Relaxed structures: Fe2CoPd

In Fe2CoPd, every Pd atom was replaced by Mn, Ni or Pt. Each began in the structure of Fe2CoPd, and the atoms and the lattice relaxed within its symmetry.

Fe2CoPd (Cmcm), spin-polarized, relaxed in PBEsol (VASP):
{"group": "Cmcm", "cell": {"a": 5.768, "b": 8.328, "c": 4.038}, "sites": [["Co", "4c", 0, 0.1622, 0.75], ["Fe", "8g", 0.2078, 0.1023, 0.25], ["Pd", "4c", 0, 0.3769, 0.25]]}

Fe2CoNi (Cmcm), held on the lattice of Fe2CoPd, spin-polarized, relaxed in PBEsol (VASP):
{"group": "Cmcm", "cell": {"a": 5.768, "b": 8.327, "c": 4.037}, "sites": [["Co", "4c", 0, 0.1261, 0.75], ["Fe", "8g", 0.2399, 0.3862, 0.75], ["Ni", "4c", 0, 0.3464, 0.25]]}
